MgMnPd6 (I4mm)

The starting structure is a calculated one from the Open Quantum Materials Database.

How was it computed?
Our DFT code relaxed the cell in PBEsol, with our DFT code's soft PAW datasets, plane waves to 420 eV, Gaussian smearing of 0.1 eV. That geometry also served for the hybrid HSE06 (our DFT code) and r2SCAN (VASP). A copy was also relaxed with the machine-learned potential PET-OMat-S.

Computing times, on virtual CPUs of a shared AMD EPYC server
Method | k-points | One run
PBEsol (our DFT code) | 9×9×9 | 87 s on 2 CPUs
r2SCAN (VASP) | 9×9×9 | not given
v2-sregTM (VASP) | 9×9×9 | not given
HSE06 (our DFT code) | 9×9×9 | 2.1 min on 16 CPUs
PET-OMat-S | n/a | under 1 s on 1 CPU
PBEsol+DMFT (w2dynamics) | 10×10×10 | not given
One run is the wall time to compute the 8-atom cell from scratch, at fixed geometry with those k-points, plus any analysis of its bands, orbitals and charges, which differs between methods. DMFT's k-points and times are for primitive cells, which can have fewer atoms, and one run covers its bands and all the iterations of its loop.

The formation energy's elemental references include antiferromagnetic fcc Mn. HSE06 tends to make a metal's bands too wide and its moments too large, so a GGA is often nearer to measurement. The density of states is a broadened average over interpolated bands, and can be 20% or more from the value at the Fermi level itself. Bulk MgMnPd6 was computed with parallel spins. At its relaxed geometry under PBEsol, the lower of two antiparallel starts ends within 15 meV per magnetic atom, so the true order is left open.

What does the calculation predict?
Property | Method and value
Formation energy (eV/atom) | PBEsol gives −0.318, PET-OMat-S gives −0.362
Spin moment per atom (μB) | PBEsol gives 0.57, HSE06 gives 0.70, r2SCAN gives 0.67
Volume per atom (Å³) | PBEsol gives 14.61, PET-OMat-S gives 15.38
Bulk modulus (GPa) | PBEsol gives 165, PET-OMat-S gives 131
Density of states at E_F (states/eV per atom) | PBEsol gives 0.95, HSE06 gives 0.44, r2SCAN gives 0.77
Shear modulus (GPa) | PBEsol gives 59, PET-OMat-S gives 43

It has no band gap in PBEsol, and the states at the Fermi level are mainly Pd d. It has none in HSE06 either. Dynamical mean-field theory (PBEsol+DMFT in w2dynamics; U = 6 eV and J = 0.76 eV on Mn d; U = 5.1 eV and J = 0.7 eV on Pd d) describes the paramagnet at 600 K. Such results depend on U and J. The paramagnet is a metal whose carriers scatter off the localised d electrons of Mn, so no mass enhancement is given. It has unscreened d moments of up to 4.1 μB.

What is known of its stability?
At 0 K, PBEsol finds no imaginary vibration at the zone centre.

Where are the atoms?
Tetragonal, I4mm (No. 107), with a = 3.886 Å, c = 15.487 Å
Mg 2a (0, 0, 0.0000)
Mn 2a (0, 0, 0.7521)
Pd 2a (0, 0, 0.5012), 2a (0, 0, 0.2506), 4b (0, 1/2, 0.3733), 4b (0, 1/2, 0.1283)